Relaxed structures: La3InO

In La3InO, one In atom in 8 was replaced by Cd or Bi. All runs used one cell of 40 atoms, in which the atoms and the lattice relaxed.

La3InO (Pm-3m), relaxed in r2SCAN:
{"group": "Pm-3m", "cell": {"a": 5.084}, "sites": [["In", "1a", 0, 0, 0], ["La", "3c", 0, 0.5, 0.5], ["O", "1b", 0.5, 0.5, 0.5]]}

La3InO (Pm-3m), relaxed in r2SCAN+SOC:
{"group": "Pm-3m", "cell": {"a": 5.084}, "sites": [["In", "1a", 0, 0, 0], ["La", "3c", 0, 0.5, 0.5], ["O", "1b", 0.5, 0.5, 0.5]]}

La3InO (Pm-3m), relaxed in HISS:
{"group": "Pm-3m", "cell": {"a": 5.082}, "sites": [["In", "1a", 0, 0, 0], ["La", "3c", 0, 0.5, 0.5], ["O", "1b", 0.5, 0.5, 0.5]]}

La3InO (Pm-3m), relaxed in HSE06:
{"group": "Pm-3m", "cell": {"a": 5.077}, "sites": [["In", "1a", 0, 0, 0], ["La", "3c", 0, 0.5, 0.5], ["O", "1b", 0.5, 0.5, 0.5]]}

Cd substituting for In in La3InO (Pm-3m), 1 in 8, relaxed in r2SCAN:
{"group": "Pm-3m", "cell": {"a": 10.171}, "sites": [["Cd", "1a", 0, 0, 0], ["In", "1b", 0.5, 0.5, 0.5], ["In", "3c", 0, 0.5, 0.5], ["In", "3d", 0, 0, 0.5], ["La", "12i", 0, 0.2504, 0.2504], ["La", "12j", 0.2501, 0.2501, 0.5], ["O", "8g", 0.2498, 0.2498, 0.2498]]}

Cd substituting for In in La3InO (Pm-3m), 1 in 8, relaxed in PBEsol:
{"group": "Pm-3m", "cell": {"a": 10.017}, "sites": [["Cd", "1a", 0, 0, 0], ["In", "1b", 0.5, 0.5, 0.5], ["In", "3c", 0, 0.5, 0.5], ["In", "3d", 0, 0, 0.5], ["La", "12i", 0, 0.2503, 0.2503], ["La", "12j", 0.25, 0.25, 0.5], ["O", "8g", 0.2498, 0.2498, 0.2498]]}

Cd substituting for In in La3InO (Pm-3m), 1 in 8, relaxed in r2SCAN+SOC:
{"group": "Pm-3m", "cell": {"a": 10.169}, "sites": [["Cd", "1a", 0, 0, 0], ["In", "1b", 0.5, 0.5, 0.5], ["In", "3c", 0, 0.5, 0.5], ["In", "3d", 0, 0, 0.5], ["La", "12i", 0, 0.2504, 0.2504], ["La", "12j", 0.2501, 0.2501, 0.5], ["O", "8g", 0.2498, 0.2498, 0.2498]]}

Cd substituting for In in La3InO (Pm-3m), 1 in 8, relaxed in HISS:
{"group": "Pm-3m", "cell": {"a": 10.172}, "sites": [["Cd", "1a", 0, 0, 0], ["In", "1b", 0.5, 0.5, 0.5], ["In", "3c", 0, 0.5, 0.5], ["In", "3d", 0, 0, 0.5], ["La", "12i", 0, 0.2507, 0.2507], ["La", "12j", 0.2502, 0.2502, 0.5], ["O", "8g", 0.2497, 0.2497, 0.2497]]}

Cd substituting for In in La3InO (Pm-3m), 1 in 8, relaxed in HSE06:
{"group": "Pm-3m", "cell": {"a": 10.159}, "sites": [["Cd", "1a", 0, 0, 0], ["In", "1b", 0.5, 0.5, 0.5], ["In", "3c", 0, 0.5, 0.5], ["In", "3d", 0, 0, 0.5], ["La", "12i", 0, 0.2506, 0.2506], ["La", "12j", 0.2502, 0.2502, 0.5], ["O", "8g", 0.2497, 0.2497, 0.2497]]}

Bi substituting for In in La3InO (Pm-3m), 1 in 8, relaxed in r2SCAN:
{"group": "Pm-3m", "cell": {"a": 10.162}, "sites": [["Bi", "1a", 0, 0, 0], ["In", "1b", 0.5, 0.5, 0.5], ["In", "3c", 0, 0.5, 0.5], ["In", "3d", 0, 0, 0.5], ["La", "12i", 0, 0.2504, 0.2504], ["La", "12j", 0.2499, 0.2499, 0.5], ["O", "8g", 0.2504, 0.2504, 0.2504]]}

Bi substituting for In in La3InO (Pm-3m), 1 in 8, relaxed in PBEsol:
{"group": "Pm-3m", "cell": {"a": 10.017}, "sites": [["Bi", "1a", 0, 0, 0], ["In", "1b", 0.5, 0.5, 0.5], ["In", "3c", 0, 0.5, 0.5], ["In", "3d", 0, 0, 0.5], ["La", "12i", 0, 0.2503, 0.2503], ["La", "12j", 0.25, 0.25, 0.5], ["O", "8g", 0.2503, 0.2503, 0.2503]]}

Bi substituting for In in La3InO (Pm-3m), 1 in 8, relaxed in r2SCAN+SOC:
{"group": "Pm-3m", "cell": {"a": 10.16}, "sites": [["Bi", "1a", 0, 0, 0], ["In", "1b", 0.5, 0.5, 0.5], ["In", "3c", 0, 0.5, 0.5], ["In", "3d", 0, 0, 0.5], ["La", "12i", 0, 0.2506, 0.2506], ["La", "12j", 0.2499, 0.2499, 0.5], ["O", "8g", 0.2504, 0.2504, 0.2504]]}

Bi substituting for In in La3InO (Pm-3m), 1 in 8, relaxed in HISS:
{"group": "Pm-3m", "cell": {"a": 10.157}, "sites": [["Bi", "1a", 0, 0, 0], ["In", "1b", 0.5, 0.5, 0.5], ["In", "3c", 0, 0.5, 0.5], ["In", "3d", 0, 0, 0.5], ["La", "12i", 0, 0.2499, 0.2499], ["La", "12j", 0.2495, 0.2495, 0.5], ["O", "8g", 0.2508, 0.2508, 0.2508]]}

Bi substituting for In in La3InO (Pm-3m), 1 in 8, relaxed in HSE06:
{"group": "Pm-3m", "cell": {"a": 10.144}, "sites": [["Bi", "1a", 0, 0, 0], ["In", "1b", 0.5, 0.5, 0.5], ["In", "3c", 0, 0.5, 0.5], ["In", "3d", 0, 0, 0.5], ["La", "12i", 0, 0.2499, 0.2499], ["La", "12j", 0.2496, 0.2496, 0.5], ["O", "8g", 0.2507, 0.2507, 0.2507]]}
